Relaxed structures: Ga3Al2N3As2

In Ga3Al2N3As2, a fraction x of the As atoms was replaced by Sb. Every composition used one cell of 10 atoms with 2 of these sites, and the atoms and the lattice relaxed.

Ga3Al2N3SbAs (Cm), relaxed in PBEsol (VASP):
{"group": "Cm", "cell": {"a": 18.486, "b": 3.434, "c": 5.039, "beta": 104.96}, "sites": [["Al", "2a", 0.0814, 0.5, 0.5217], ["Al", "2a", 0.4016, 0, 0.5424], ["As", "2a", 0.1872, 0.5, 0.9304], ["Ga", "2a", 0.0264, 0, 0.9667], ["Ga", "2a", 0.2004, 0, 0.2617], ["Ga", "2a", 0.2922, 0.5, 0.7466], ["N", "2a", 0.0082, 0.5, 0.7372], ["N", "2a", 0.0973, 0, 0.3429], ["N", "2a", 0.2973, 0, 0.5483], ["Sb", "2a", 0.4079, 0.5, 0.1522]]}
